Relaxed structures: YRu2Si2

Films of YRu2Si2 with (100) faces were cut to different thicknesses. Each has the bulk's composition, and bare surfaces. The in-plane lattice was held at the bulk's, and all atoms relaxed.

The (100) surface of YRu2Si2 (I4/mmm), 4.1 Å film, relaxed in r2SCAN (VASP):
10
Lattice="4.1671 0 0 0 9.5346 0 0 0 15.0688" pbc="T T F"
Si 2.084 1.336 6.41
Si 2.084 8.199 6.41
Ru 0 2.378 6.555
Ru 0 7.157 6.555
Y 2.084 4.767 6.837
Y 0 0 8.232
Ru 2.084 2.389 8.514
Ru 2.084 7.145 8.514
Si 0 3.432 8.658
Si 0 6.103 8.658

The (100) surface of YRu2Si2 (I4/mmm), 6.2 Å film, relaxed in r2SCAN (VASP):
15
Lattice="4.1671 0 0 0 9.5346 0 0 0 17.1376" pbc="T T F"
Si 2.084 1.269 6.477
Ru 0 2.392 6.541
Ru 0 7.143 6.541
Si 2.084 8.265 6.477
Y 2.084 4.767 6.611
Y 0 0 8.569
Ru 2.084 2.387 8.569
Si 0 3.524 8.569
Si 0 6.011 8.569
Ru 2.084 7.148 8.569
Y 2.084 4.767 10.526
Ru 0 2.392 10.597
Ru 0 7.143 10.597
Si 2.084 1.269 10.66
Si 2.084 8.265 10.66

The (100) surface of YRu2Si2 (I4/mmm), 8.3 Å film, relaxed in r2SCAN (VASP):
20
Lattice="4.1671 0 0 0 9.5346 0 0 0 19.2063" pbc="T T F"
Si 2.084 1.303 6.475
Ru 0 2.437 6.533
Ru 0 7.098 6.533
Si 2.084 8.231 6.475
Y 2.084 4.767 6.602
Y 0 0 8.46
Ru 2.084 2.406 8.572
Si 0 3.529 8.599
Si 0 6.006 8.599
Ru 2.084 7.129 8.572
Si 2.084 1.238 10.607
Ru 0 2.362 10.635
Ru 0 7.173 10.635
Si 2.084 8.296 10.607
Y 2.084 4.767 10.746
Y 0 0 12.604
Ru 2.084 2.33 12.673
Si 0 3.464 12.731
Si 0 6.071 12.731
Ru 2.084 7.204 12.673
